Relaxed structures: C20H10N4O2

Hydrostatic pressure was applied to C20H10N4O2. The atoms and the lattice relaxed at each pressure.

C20H10N4O2 (P-1), relaxed in r2SCAN+D3(BJ):
{"group": "P-1", "cell": {"a": 3.675, "b": 6.613, "c": 14.735, "alpha": 91.35, "beta": 96.68, "gamma": 94.98}, "sites": [["C", "2i", 0.0055, 0.802, 0.8064], ["C", "2i", 0.0203, 0.4348, 0.3225], ["C", "2i", 0.0453, 0.1545, 0.0997], ["C", "2i", 0.0563, 0.0185, 0.9559], ["C", "2i", 0.0784, 0.3944, 0.233], ["C", "2i", 0.1159, 0.7181, 0.6246], ["C", "2i", 0.1424, 0.9578, 0.7536], ["C", "2i", 0.193, 0.9151, 0.6631], ["C", "2i", 0.237, 0.2216, 0.9587], ["C", "2i", 0.3225, 0.0744, 0.6086], ["H", "2i", 0.0855, 0.586, 0.3524], ["H", "2i", 0.1641, 0.688, 0.5549], ["H", "2i", 0.1863, 0.5167, 0.1936], ["H", "2i", 0.2098, 0.11, 0.7831], ["H", "2i", 0.3453, 0.4345, 0.0702], ["N", "2i", 0.2144, 0.296, 0.0475], ["N", "2i", 0.4244, 0.2045, 0.5642], ["O", "2i", 0.387, 0.3226, 0.9016]]}

C20H10N4O2 (P-1), relaxed in r2SCAN+rVV10:
{"group": "P-1", "cell": {"a": 3.645, "b": 6.6, "c": 14.732, "alpha": 91.26, "beta": 96.91, "gamma": 94.63}, "sites": [["C", "2i", 0.0061, 0.8018, 0.8066], ["C", "2i", 0.0198, 0.4357, 0.3222], ["C", "2i", 0.0446, 0.1546, 0.0996], ["C", "2i", 0.0564, 0.0185, 0.956], ["C", "2i", 0.0777, 0.395, 0.2327], ["C", "2i", 0.1161, 0.7172, 0.6247], ["C", "2i", 0.1425, 0.9577, 0.7536], ["C", "2i", 0.1928, 0.9146, 0.663], ["C", "2i", 0.2368, 0.2217, 0.9587], ["C", "2i", 0.322, 0.0739, 0.6084], ["H", "2i", 0.0849, 0.5874, 0.3521], ["H", "2i", 0.1643, 0.6868, 0.5549], ["H", "2i", 0.1855, 0.5174, 0.1932], ["H", "2i", 0.2099, 0.1103, 0.783], ["H", "2i", 0.3446, 0.4352, 0.07], ["N", "2i", 0.2132, 0.2964, 0.0473], ["N", "2i", 0.4238, 0.2041, 0.5639], ["O", "2i", 0.3878, 0.3226, 0.9016]]}

C20H10N4O2 (P-1), at 1 GPa, relaxed in r2SCAN+D3(BJ):
{"group": "P-1", "cell": {"a": 3.589, "b": 6.46, "c": 14.61, "alpha": 91.31, "beta": 96.91, "gamma": 93.03}, "sites": [["C", "2i", 0.0003, 0.7978, 0.8049], ["C", "2i", 0.0279, 0.444, 0.3249], ["C", "2i", 0.048, 0.1572, 0.1004], ["C", "2i", 0.0547, 0.0182, 0.9554], ["C", "2i", 0.0871, 0.4013, 0.2348], ["C", "2i", 0.1121, 0.7094, 0.6218], ["C", "2i", 0.1383, 0.9548, 0.7516], ["C", "2i", 0.1892, 0.9099, 0.6603], ["C", "2i", 0.2345, 0.2232, 0.9577], ["C", "2i", 0.3192, 0.071, 0.6056], ["H", "2i", 0.0959, 0.5973, 0.3551], ["H", "2i", 0.1632, 0.6772, 0.5517], ["H", "2i", 0.199, 0.524, 0.1953], ["H", "2i", 0.2072, 0.1094, 0.7812], ["H", "2i", 0.3479, 0.4394, 0.0702], ["N", "2i", 0.2133, 0.3001, 0.0471], ["N", "2i", 0.4208, 0.2039, 0.5614], ["O", "2i", 0.3832, 0.3241, 0.8995]]}

C20H10N4O2 (P-1), at 1 GPa, relaxed in rVV10:
{"group": "P-1", "cell": {"a": 3.606, "b": 6.492, "c": 14.62, "alpha": 87.86, "beta": 83.04, "gamma": 86.78}, "sites": [["C", "2i", 0.0502, 0.158, 0.8991], ["C", "2i", 0.0984, 0.9821, 0.9552], ["C", "2i", 0.149, 0.4028, 0.764], ["C", "2i", 0.1934, 0.2029, 0.804], ["C", "2i", 0.277, 0.7772, 0.9572], ["C", "2i", 0.2852, 0.072, 0.3954], ["C", "2i", 0.301, 0.4451, 0.6736], ["C", "2i", 0.3845, 0.0453, 0.7506], ["C", "2i", 0.4703, 0.9102, 0.3409], ["C", "2i", 0.4942, 0.291, 0.6204], ["H", "2i", 0.0017, 0.4736, 0.1965], ["H", "2i", 0.2657, 0.599, 0.6432], ["H", "2i", 0.2822, 0.5588, 0.0705], ["H", "2i", 0.3817, 0.6768, 0.4498], ["H", "2i", 0.4222, 0.8901, 0.7804], ["N", "2i", 0.1385, 0.206, 0.4393], ["N", "2i", 0.1694, 0.6992, 0.0472], ["O", "2i", 0.4844, 0.6767, 0.8978]]}

C20H10N4O2 (P-1), at 1 GPa, relaxed in r2SCAN+rVV10:
{"group": "P-1", "cell": {"a": 3.564, "b": 6.463, "c": 14.587, "alpha": 87.95, "beta": 83.17, "gamma": 87.06}, "sites": [["C", "2i", 0.0524, 0.1574, 0.8996], ["C", "2i", 0.0991, 0.9819, 0.9554], ["C", "2i", 0.1485, 0.402, 0.7652], ["C", "2i", 0.1953, 0.2026, 0.8049], ["C", "2i", 0.2763, 0.7768, 0.9577], ["C", "2i", 0.2871, 0.07, 0.3947], ["C", "2i", 0.2989, 0.4451, 0.6752], ["C", "2i", 0.3859, 0.0456, 0.7514], ["C", "2i", 0.4712, 0.909, 0.3398], ["C", "2i", 0.492, 0.2918, 0.6218], ["H", "2i", 0.0031, 0.4753, 0.1951], ["H", "2i", 0.2621, 0.5988, 0.6451], ["H", "2i", 0.2778, 0.56, 0.0702], ["H", "2i", 0.3855, 0.6757, 0.4483], ["H", "2i", 0.4242, 0.8905, 0.781], ["N", "2i", 0.1419, 0.203, 0.4389], ["N", "2i", 0.1656, 0.6997, 0.0471], ["O", "2i", 0.4839, 0.6761, 0.8995]]}

C20H10N4O2 (P-1), at 2 GPa, relaxed in r2SCAN+D3(BJ):
{"group": "P-1", "cell": {"a": 3.52, "b": 6.398, "c": 14.451, "alpha": 88.03, "beta": 83.57, "gamma": 87.61}, "sites": [["C", "2i", 0.0495, 0.1592, 0.8989], ["C", "2i", 0.098, 0.9821, 0.9549], ["C", "2i", 0.1452, 0.4065, 0.7638], ["C", "2i", 0.1917, 0.2054, 0.8036], ["C", "2i", 0.2758, 0.7759, 0.9569], ["C", "2i", 0.2876, 0.0678, 0.3967], ["C", "2i", 0.2994, 0.4509, 0.6735], ["C", "2i", 0.3829, 0.0477, 0.7498], ["C", "2i", 0.4713, 0.9056, 0.3418], ["C", "2i", 0.495, 0.2974, 0.6199], ["H", "2i", 0.0086, 0.4708, 0.1965], ["H", "2i", 0.2635, 0.6058, 0.6433], ["H", "2i", 0.2815, 0.5569, 0.0703], ["H", "2i", 0.3783, 0.6687, 0.4502], ["H", "2i", 0.4202, 0.8913, 0.7794], ["N", "2i", 0.1438, 0.203, 0.4405], ["N", "2i", 0.1672, 0.6972, 0.047], ["O", "2i", 0.4827, 0.6755, 0.8979]]}

C20H10N4O2 (P-1), at 2 GPa, relaxed in rVV10:
{"group": "P-1", "cell": {"a": 3.545, "b": 6.426, "c": 14.458, "alpha": 88.03, "beta": 83.74, "gamma": 87.51}, "sites": [["C", "2i", 0.048, 0.1599, 0.8985], ["C", "2i", 0.0974, 0.9824, 0.9548], ["C", "2i", 0.1472, 0.4078, 0.7627], ["C", "2i", 0.1908, 0.206, 0.8029], ["C", "2i", 0.2763, 0.7765, 0.9565], ["C", "2i", 0.2848, 0.069, 0.3974], ["C", "2i", 0.3039, 0.4518, 0.6722], ["C", "2i", 0.3824, 0.0477, 0.749], ["C", "2i", 0.4691, 0.906, 0.3428], ["C", "2i", 0.4996, 0.2976, 0.6187], ["H", "2i", 0.0064, 0.4686, 0.1977], ["H", "2i", 0.2701, 0.6072, 0.6418], ["H", "2i", 0.285, 0.5554, 0.0706], ["H", "2i", 0.3712, 0.6685, 0.4515], ["H", "2i", 0.4186, 0.8909, 0.7789], ["N", "2i", 0.14, 0.2052, 0.4411], ["N", "2i", 0.1699, 0.6966, 0.0471], ["O", "2i", 0.4838, 0.6765, 0.8963]]}

C20H10N4O2 (P-1), at 2 GPa, relaxed in r2SCAN+rVV10:
{"group": "P-1", "cell": {"a": 3.503, "b": 6.396, "c": 14.426, "alpha": 88.06, "beta": 83.82, "gamma": 87.76}, "sites": [["C", "2i", 0.0498, 0.1595, 0.899], ["C", "2i", 0.098, 0.9822, 0.955], ["C", "2i", 0.1462, 0.4073, 0.7638], ["C", "2i", 0.1922, 0.2059, 0.8036], ["C", "2i", 0.2755, 0.776, 0.957], ["C", "2i", 0.2875, 0.0669, 0.3969], ["C", "2i", 0.3012, 0.4521, 0.6735], ["C", "2i", 0.3828, 0.0482, 0.7496], ["C", "2i", 0.4709, 0.9046, 0.342], ["C", "2i", 0.4967, 0.2987, 0.6199], ["H", "2i", 0.0079, 0.47, 0.1964], ["H", "2i", 0.266, 0.6074, 0.6434], ["H", "2i", 0.2812, 0.5564, 0.0704], ["H", "2i", 0.3757, 0.6671, 0.4503], ["H", "2i", 0.4195, 0.8914, 0.7793], ["N", "2i", 0.1438, 0.2022, 0.4408], ["N", "2i", 0.1664, 0.6969, 0.047], ["O", "2i", 0.483, 0.6757, 0.8979]]}

C20H10N4O2 (P-1), at 3 GPa, relaxed in r2SCAN+D3(BJ):
{"group": "P-1", "cell": {"a": 3.468, "b": 6.356, "c": 14.295, "alpha": 88.0, "beta": 84.23, "gamma": 87.98}, "sites": [["C", "2i", 0.0475, 0.1613, 0.8984], ["C", "2i", 0.0972, 0.9825, 0.9545], ["C", "2i", 0.1447, 0.4115, 0.7626], ["C", "2i", 0.1895, 0.2087, 0.8024], ["C", "2i", 0.2754, 0.7755, 0.9563], ["C", "2i", 0.2878, 0.0644, 0.3986], ["C", "2i", 0.3034, 0.4574, 0.6721], ["C", "2i", 0.3805, 0.0506, 0.7483], ["C", "2i", 0.4705, 0.9011, 0.3437], ["C", "2i", 0.4996, 0.6961, 0.3817], ["H", "2i", 0.0112, 0.4659, 0.1977], ["H", "2i", 0.2698, 0.6137, 0.642], ["H", "2i", 0.2845, 0.5538, 0.0706], ["H", "2i", 0.3681, 0.6608, 0.4518], ["H", "2i", 0.4157, 0.8928, 0.778], ["N", "2i", 0.1457, 0.2015, 0.442], ["N", "2i", 0.168, 0.6949, 0.0469], ["O", "2i", 0.4825, 0.6758, 0.8965]]}

C20H10N4O2 (P-1), at 3 GPa, relaxed in rVV10:
{"group": "P-1", "cell": {"a": 3.497, "b": 6.367, "c": 14.344, "alpha": 88.14, "beta": 84.18, "gamma": 88.16}, "sites": [["C", "2i", 0.0461, 0.1617, 0.8981], ["C", "2i", 0.0966, 0.9827, 0.9544], ["C", "2i", 0.1439, 0.4121, 0.7617], ["C", "2i", 0.1882, 0.2088, 0.802], ["C", "2i", 0.2756, 0.7759, 0.9558], ["C", "2i", 0.2851, 0.0662, 0.399], ["C", "2i", 0.3036, 0.4576, 0.671], ["C", "2i", 0.3804, 0.0501, 0.7478], ["C", "2i", 0.4691, 0.9022, 0.3443], ["C", "2i", 0.4982, 0.6966, 0.3827], ["H", "2i", 0.0126, 0.4644, 0.1987], ["H", "2i", 0.2698, 0.6143, 0.6406], ["H", "2i", 0.2875, 0.5526, 0.0707], ["H", "2i", 0.3652, 0.6612, 0.4529], ["H", "2i", 0.4163, 0.8918, 0.7777], ["N", "2i", 0.1417, 0.2042, 0.4424], ["N", "2i", 0.1703, 0.6943, 0.0468], ["O", "2i", 0.4832, 0.6763, 0.895]]}

C20H10N4O2 (P-1), at 3 GPa, relaxed in r2SCAN+rVV10:
{"group": "P-1", "cell": {"a": 3.455, "b": 6.349, "c": 14.285, "alpha": 88.06, "beta": 84.4, "gamma": 88.18}, "sites": [["C", "2i", 0.0476, 0.1614, 0.8984], ["C", "2i", 0.0971, 0.9826, 0.9546], ["C", "2i", 0.1444, 0.4119, 0.7627], ["C", "2i", 0.1895, 0.2089, 0.8025], ["C", "2i", 0.2751, 0.7755, 0.9564], ["C", "2i", 0.2879, 0.0638, 0.3987], ["C", "2i", 0.3035, 0.4583, 0.6722], ["C", "2i", 0.3803, 0.0508, 0.7482], ["C", "2i", 0.4706, 0.9005, 0.3437], ["C", "2i", 0.4991, 0.6952, 0.3817], ["H", "2i", 0.0122, 0.4655, 0.1975], ["H", "2i", 0.2698, 0.6149, 0.6421], ["H", "2i", 0.2845, 0.5533, 0.0706], ["H", "2i", 0.3669, 0.6595, 0.4519], ["H", "2i", 0.4155, 0.8925, 0.7779], ["N", "2i", 0.1459, 0.201, 0.4422], ["N", "2i", 0.1674, 0.6947, 0.0469], ["O", "2i", 0.4828, 0.6759, 0.8965]]}

C20H10N4O2 (P-1), at 4 GPa, relaxed in r2SCAN+D3(BJ):
{"group": "P-1", "cell": {"a": 3.428, "b": 6.306, "c": 14.193, "alpha": 88.11, "beta": 84.62, "gamma": 88.49}, "sites": [["C", "2i", 0.0453, 0.1626, 0.8979], ["C", "2i", 0.0963, 0.9827, 0.9542], ["C", "2i", 0.1417, 0.4149, 0.7617], ["C", "2i", 0.1867, 0.2108, 0.8016], ["C", "2i", 0.275, 0.7749, 0.9558], ["C", "2i", 0.2879, 0.0625, 0.4], ["C", "2i", 0.3036, 0.4621, 0.6711], ["C", "2i", 0.3782, 0.0522, 0.7471], ["C", "2i", 0.4706, 0.8983, 0.345], ["C", "2i", 0.4971, 0.6915, 0.383], ["H", "2i", 0.0167, 0.4625, 0.1986], ["H", "2i", 0.2705, 0.6195, 0.641], ["H", "2i", 0.2875, 0.5514, 0.0707], ["H", "2i", 0.3619, 0.6549, 0.453], ["H", "2i", 0.4127, 0.8931, 0.7768], ["N", "2i", 0.1464, 0.2012, 0.4431], ["N", "2i", 0.169, 0.6931, 0.0467], ["O", "2i", 0.4821, 0.6755, 0.8952]]}

C20H10N4O2 (P-1), at 4 GPa, relaxed in rVV10:
{"group": "P-1", "cell": {"a": 3.457, "b": 6.315, "c": 14.252, "alpha": 88.26, "beta": 84.52, "gamma": 88.71}, "sites": [["C", "2i", 0.0434, 0.1628, 0.8977], ["C", "2i", 0.0956, 0.9828, 0.9541], ["C", "2i", 0.1401, 0.4153, 0.7609], ["C", "2i", 0.1845, 0.2107, 0.8012], ["C", "2i", 0.2752, 0.7753, 0.9553], ["C", "2i", 0.2857, 0.0643, 0.4004], ["C", "2i", 0.3029, 0.4621, 0.6701], ["C", "2i", 0.3772, 0.0514, 0.7467], ["C", "2i", 0.4701, 0.8995, 0.3457], ["C", "2i", 0.4965, 0.6921, 0.3838], ["H", "2i", 0.019, 0.4612, 0.1995], ["H", "2i", 0.2695, 0.6199, 0.6398], ["H", "2i", 0.2908, 0.5504, 0.0708], ["H", "2i", 0.3598, 0.6553, 0.4539], ["H", "2i", 0.4123, 0.8919, 0.7766], ["N", "2i", 0.1428, 0.2038, 0.4436], ["N", "2i", 0.1717, 0.6927, 0.0467], ["O", "2i", 0.4825, 0.6761, 0.8937]]}

C20H10N4O2 (P-1), at 4 GPa, relaxed in r2SCAN+rVV10:
{"group": "P-1", "cell": {"a": 3.416, "b": 6.301, "c": 14.186, "alpha": 88.15, "beta": 84.76, "gamma": 88.66}, "sites": [["C", "2i", 0.0453, 0.1626, 0.898], ["C", "2i", 0.0962, 0.9827, 0.9543], ["C", "2i", 0.1414, 0.4152, 0.7618], ["C", "2i", 0.1866, 0.2109, 0.8016], ["C", "2i", 0.2748, 0.775, 0.9558], ["C", "2i", 0.288, 0.062, 0.4002], ["C", "2i", 0.3037, 0.4629, 0.6712], ["C", "2i", 0.378, 0.0523, 0.7471], ["C", "2i", 0.4707, 0.8977, 0.3451], ["C", "2i", 0.4966, 0.6907, 0.3829], ["H", "2i", 0.0178, 0.4621, 0.1984], ["H", "2i", 0.2704, 0.6205, 0.6411], ["H", "2i", 0.2875, 0.551, 0.0707], ["H", "2i", 0.3607, 0.6537, 0.453], ["H", "2i", 0.4125, 0.8929, 0.7768], ["N", "2i", 0.1468, 0.2008, 0.4434], ["N", "2i", 0.1685, 0.6929, 0.0467], ["O", "2i", 0.4824, 0.6756, 0.8953]]}
